Relaxed structures: Ti4Fe

Biaxial strain was applied to Ti4Fe in the (001) plane. Positive strain is tensile. The atoms and the rest of the lattice relaxed, so that the only stress is the imposed one.

Ti4Fe (I4/m), relaxed in BEEF-vdW (VASP):
{"group": "I4/m", "cell": {"a": 7.151, "c": 3.008}, "sites": [["Fe", "2a", 0, 0, 0], ["Ti", "8h", 0.0865, 0.7227, 0.5]]}

Ti4Fe (I4/m), relaxed in HSEsol (our DFT code):
{"group": "I4/m", "cell": {"a": 7.089, "c": 2.956}, "sites": [["Fe", "2a", 0, 0, 0], ["Ti", "8h", 0.0862, 0.7261, 0.5]]}

Ti4Fe (I4/m), -0.8% biaxial strain in the (001) plane, relaxed in r2SCAN (our DFT code):
{"group": "I4/m", "cell": {"a": 7.091, "c": 3.016}, "sites": [["Fe", "2a", 0, 0, 0], ["Ti", "8h", 0.0867, 0.7241, 0.5]]}

Ti4Fe (I4/m), -0.8% biaxial strain in the (001) plane, relaxed in PBEsol (our DFT code):
{"group": "I4/m", "cell": {"a": 7.009, "c": 2.99}, "sites": [["Fe", "2a", 0, 0, 0], ["Ti", "8h", 0.087, 0.7225, 0.5]]}

Ti4Fe (I4/m), -0.8% biaxial strain in the (001) plane, relaxed in BEEF-vdW (VASP):
{"group": "I4/m", "cell": {"a": 7.094, "c": 3.027}, "sites": [["Fe", "2a", 0, 0, 0], ["Ti", "8h", 0.0868, 0.7222, 0.5]]}

Ti4Fe (I4/m), +0.8% biaxial strain in the (001) plane, relaxed in r2SCAN (our DFT code):
{"group": "I4/m", "cell": {"a": 7.205, "c": 2.984}, "sites": [["Fe", "2a", 0, 0, 0], ["Ti", "8h", 0.0861, 0.7252, 0.5]]}

Ti4Fe (I4/m), +0.8% biaxial strain in the (001) plane, relaxed in PBEsol (our DFT code):
{"group": "I4/m", "cell": {"a": 7.122, "c": 2.954}, "sites": [["Fe", "2a", 0, 0, 0], ["Ti", "8h", 0.0865, 0.7236, 0.5]]}

Ti4Fe (I4/m), +0.8% biaxial strain in the (001) plane, relaxed in BEEF-vdW (VASP):
{"group": "I4/m", "cell": {"a": 7.208, "c": 2.991}, "sites": [["Fe", "2a", 0, 0, 0], ["Ti", "8h", 0.0863, 0.7232, 0.5]]}

Ti4Fe (I4/m), +1.6% biaxial strain in the (001) plane, relaxed in r2SCAN (our DFT code):
{"group": "I4/m", "cell": {"a": 7.263, "c": 2.969}, "sites": [["Fe", "2a", 0, 0, 0], ["Ti", "8h", 0.0858, 0.7259, 0.5]]}

Ti4Fe (I4/m), +1.6% biaxial strain in the (001) plane, relaxed in PBEsol (our DFT code):
{"group": "I4/m", "cell": {"a": 7.179, "c": 2.938}, "sites": [["Fe", "2a", 0, 0, 0], ["Ti", "8h", 0.0862, 0.7242, 0.5]]}

Ti4Fe (I4/m), +1.6% biaxial strain in the (001) plane, relaxed in BEEF-vdW (VASP):
{"group": "I4/m", "cell": {"a": 7.265, "c": 2.975}, "sites": [["Fe", "2a", 0, 0, 0], ["Ti", "8h", 0.086, 0.7238, 0.5]]}

Ti4Fe (I4/m), +1.6% biaxial strain in the (001) plane, relaxed in HSE06 (our DFT code):
{"group": "I4/m", "cell": {"a": 7.271, "c": 2.962}, "sites": [["Fe", "2a", 0, 0, 0], ["Ti", "8h", 0.0857, 0.7273, 0.5]]}

Ti4Fe (I4/m), +1.6% biaxial strain in the (001) plane, relaxed in HSEsol (our DFT code):
{"group": "I4/m", "cell": {"a": 7.204, "c": 2.932}, "sites": [["Fe", "2a", 0, 0, 0], ["Ti", "8h", 0.0857, 0.7272, 0.5]]}

Ti4Fe (I4/m), +1.6% biaxial strain in the (001) plane, other dimensions held, relaxed in r2SCAN (our DFT code):
{"group": "I4/m", "cell": {"a": 7.263, "c": 3.0}, "sites": [["Fe", "2a", 0, 0, 0], ["Ti", "8h", 0.086, 0.7261, 0.5]]}

Ti4Fe (I4/m), +1.6% biaxial strain in the (001) plane, other dimensions held, relaxed in PBEsol (our DFT code):
{"group": "I4/m", "cell": {"a": 7.179, "c": 2.972}, "sites": [["Fe", "2a", 0, 0, 0], ["Ti", "8h", 0.0863, 0.7244, 0.5]]}

Ti4Fe (I4/m), +1.6% biaxial strain in the (001) plane, other dimensions held, relaxed in BEEF-vdW (VASP):
{"group": "I4/m", "cell": {"a": 7.265, "c": 3.008}, "sites": [["Fe", "2a", 0, 0, 0], ["Ti", "8h", 0.0861, 0.724, 0.5]]}
